Relaxed structures: GaAlPSb

In GaAlPSb, every Ga atom was replaced by B or In. Each began in the structure of GaAlPSb, and the atoms and the lattice relaxed within its symmetry.

InAlPSb (Pmm2), held on the lattice of GaAlPSb, relaxed in PBE (VASP):
{"group": "Pmm2", "cell": {"a": 4.138, "b": 4.144, "c": 5.875}, "sites": [["Al", "1d", 0.5, 0.5, 0.5293], ["In", "1a", 0, 0, 0.9722], ["P", "1b", 0, 0.5, 0.7279], ["Sb", "1c", 0.5, 0, 0.2705]]}
